Relaxed structures: Hf2Nb2VC5

One point defect at a time was put into Hf2Nb2VC5: C vacancy (next to 6 Hf); V vacancy; Hf vacancy. The perfect cell has 40 atoms. Its lattice was held, and the atoms relaxed.

Hf2Nb2VC5 (R-3m), relaxed in r2SCAN:
{"group": "R-3m", "cell": {"a": 3.185, "c": 38.442}, "sites": [["C", "3a", 0, 0, 0], ["C", "6c", 0, 0, 0.1963], ["C", "6c", 0, 0, 0.4041], ["Hf", "6c", 0, 0, 0.2981], ["Nb", "6c", 0, 0, 0.105], ["V", "3b", 0, 0, 0.5]]}

Hf2Nb2VC5 (R-3m), relaxed in PBEsol:
{"group": "R-3m", "cell": {"a": 3.163, "c": 38.173}, "sites": [["C", "3a", 0, 0, 0], ["C", "6c", 0, 0, 0.196], ["C", "6c", 0, 0, 0.4043], ["Hf", "6c", 0, 0, 0.298], ["Nb", "6c", 0, 0, 0.1051], ["V", "3b", 0, 0, 0.5]]}

A neutral C vacancy (next to 6 Hf) in Hf2Nb2VC5 (R-3m), 40-atom cell, relaxed in r2SCAN:
{"group": "R-3m", "cell": {"a": 6.371, "c": 38.442}, "sites": [["C", "6c", 0, 0, 0.1962], ["C", "6c", 0, 0, 0.403], ["C", "9e", 0, 0.5, 0], ["C", "18h", 0.0002, 0.5001, 0.8038], ["C", "18h", 0.001, 0.5005, 0.5961], ["Hf", "6c", 0, 0, 0.2991], ["Hf", "18h", 0.0068, 0.5034, 0.297], ["Nb", "6c", 0, 0, 0.1044], ["Nb", "18h", 0.0017, 0.5009, 0.8957], ["V", "3b", 0, 0, 0.5], ["V", "9d", 0, 0.5, 0.5]]}

A neutral C vacancy (next to 6 Hf) in Hf2Nb2VC5 (R-3m), 40-atom cell, relaxed in PBEsol:
{"group": "R-3m", "cell": {"a": 6.325, "c": 38.173}, "sites": [["C", "6c", 0, 0, 0.1959], ["C", "6c", 0, 0, 0.4032], ["C", "9e", 0, 0.5, 0], ["C", "18h", 0.0003, 0.5001, 0.8041], ["C", "18h", 0.001, 0.5005, 0.596], ["Hf", "6c", 0, 0, 0.2989], ["Hf", "18h", 0.0063, 0.5032, 0.297], ["Nb", "6c", 0, 0, 0.1044], ["Nb", "18h", 0.0013, 0.5006, 0.8956], ["V", "3b", 0, 0, 0.5], ["V", "9d", 0, 0.5, 0.5]]}

A neutral V vacancy in Hf2Nb2VC5 (R-3m), 40-atom cell, relaxed in r2SCAN:
{"group": "R-3m", "cell": {"a": 6.371, "c": 38.442}, "sites": [["C", "3b", 0, 0, 0.5], ["C", "6c", 0, 0, 0.0955], ["C", "6c", 0, 0, 0.3041], ["C", "9d", 0, 0.5, 0.5], ["C", "18h", 0.0003, 0.5001, 0.9041], ["C", "18h", 0.0101, 0.505, 0.3032], ["Hf", "6c", 0, 0, 0.2025], ["Hf", "18h", 0.0005, 0.5003, 0.7981], ["Nb", "6c", 0, 0, 0.3968], ["Nb", "18h", 0.0058, 0.5029, 0.6063], ["V", "9e", 0, 0.5, 0]]}

A neutral V vacancy in Hf2Nb2VC5 (R-3m), 40-atom cell, relaxed in PBEsol:
{"group": "R-3m", "cell": {"a": 6.325, "c": 38.173}, "sites": [["C", "3b", 0, 0, 0.5], ["C", "6c", 0, 0, 0.0953], ["C", "6c", 0, 0, 0.3042], ["C", "9d", 0, 0.5, 0.5], ["C", "18h", 0.0003, 0.5001, 0.9043], ["C", "18h", 0.0086, 0.5043, 0.3037], ["Hf", "6c", 0, 0, 0.2025], ["Hf", "18h", 0.0005, 0.5002, 0.798], ["Nb", "6c", 0, 0, 0.3966], ["Nb", "18h", 0.005, 0.5025, 0.6061], ["V", "9e", 0, 0.5, 0]]}

A neutral Hf vacancy in Hf2Nb2VC5 (R-3m), 40-atom cell, relaxed in r2SCAN:
{"group": "R3m", "cell": {"a": 6.371, "c": 38.442}, "sites": [["C", "3a", 0, 0, 0.1977], ["C", "3a", 0, 0, 0.4037], ["C", "3a", 0, 0, 0.5967], ["C", "3a", 0, 0, 0.8042], ["C", "3a", 0, 0, 0.9993], ["C", "9b", 0.0035, 0.5018, 0.8035], ["C", "9b", 0.0049, 0.5025, 0.1958], ["C", "9b", 0.0085, 0.5043, 0.5943], ["C", "9b", 0.1668, 0.3336, 0.7379], ["C", "9b", 0.1718, 0.3436, 0.335], ["Hf", "3a", 0, 0, 0.7021], ["Hf", "9b", 0.001, 0.5005, 0.2983], ["Hf", "9b", 0.1695, 0.3389, 0.0334], ["Nb", "3a", 0, 0, 0.1025], ["Nb", "3a", 0, 0, 0.8926], ["Nb", "9b", 0.002, 0.501, 0.1053], ["Nb", "9b", 0.0101, 0.505, 0.8974], ["V", "3a", 0, 0, 0.5019], ["V", "9b", 0.1819, 0.3638, 0.8328]]}

A neutral Hf vacancy in Hf2Nb2VC5 (R-3m), 40-atom cell, relaxed in PBEsol:
{"group": "R3m", "cell": {"a": 6.325, "c": 38.173}, "sites": [["C", "3a", 0, 0, 0.0005], ["C", "3a", 0, 0, 0.1952], ["C", "3a", 0, 0, 0.4037], ["C", "3a", 0, 0, 0.5961], ["C", "3a", 0, 0, 0.8025], ["C", "9b", 0.0086, 0.5043, 0.9986], ["C", "9b", 0.1669, 0.3338, 0.9288], ["C", "9b", 0.1679, 0.3359, 0.5296], ["C", "9b", 0.1682, 0.3364, 0.1378], ["C", "9b", 0.1701, 0.3403, 0.7388], ["Hf", "3a", 0, 0, 0.2978], ["Hf", "9b", 0.0044, 0.5022, 0.2997], ["Hf", "9b", 0.1671, 0.3341, 0.0352], ["Nb", "3a", 0, 0, 0.1069], ["Nb", "3a", 0, 0, 0.8969], ["Nb", "9b", 0.1676, 0.3352, 0.2281], ["Nb", "9b", 0.1707, 0.3414, 0.4363], ["V", "3a", 0, 0, 0.4989], ["V", "9b", 0.0272, 0.5136, 0.5003]]}
